Computed properties of CeYB6O12 (C2)

This crystal was built from CeB3O6 (C2/c) by replacing 50% of the Ce by Y in an ordered pattern.

Method
PBEsol: plane-wave DFT (GPAW), gave the structure
SevenNet-0: machine-learned potential, relaxed for itself

Computing times, on virtual CPUs of a shared Intel Xeon (Granite Rapids) server
Method | k-points | One run
PBEsol (GPAW) | 4×4×5 | 5.8 min on 8 CPUs
MS2 (VASP) | 4×4×5 | not given
SevenNet-0 | n/a | under 1 s on 1 CPU
One run is the wall time to compute the 20-atom cell from scratch, at fixed geometry with those k-points, plus any analysis of its bands, orbitals and charges, which differs between methods.

PBEsol often misses the gap of magnetic compounds like this one. The spins were started parallel, and another order may lie lower.

Structure
Monoclinic, C2 (No. 5), with a = 9.713 Å, b = 8.044 Å, c = 6.279 Å, β = 126.3°
B 2b (0, 0.779, 1/2), 2a (0, 0.221, 0), 4c (0.272, 0.066, 0.162), 4c (0.225, 0.436, 0.337)
O 4c (0.395, 0.390, 0.542), 4c (0.209, 0.409, 0.756), 4c (0.195, 0.592, 0.249), 4c (0.103, 0.313, 0.244), 4c (0.400, 0.186, 0.254), 4c (0.396, 0.612, 0.043)
Y 2a (0, 0.793, 0)
Ce 2b (0, 0.198, 1/2)

Y has 8 O at 2.27 to 2.54 Å.

Properties
Method | Formation energy (eV/atom) | Spin moment per atom (μB) | Volume per atom (Å³) | Bulk modulus (GPa)
PBEsol | −2.770 | 0.05 | 9.89 | n/a
SevenNet-0 | −2.776 | n/a | 10.32 | 97

It has no band gap in PBEsol.

Stability
At 0 K, SevenNet-0 finds no imaginary vibration at the zone centre. Its PBEsol energy of mixing from CeB3O6 and YB3O6 in the C2/c structure is +8 meV/atom.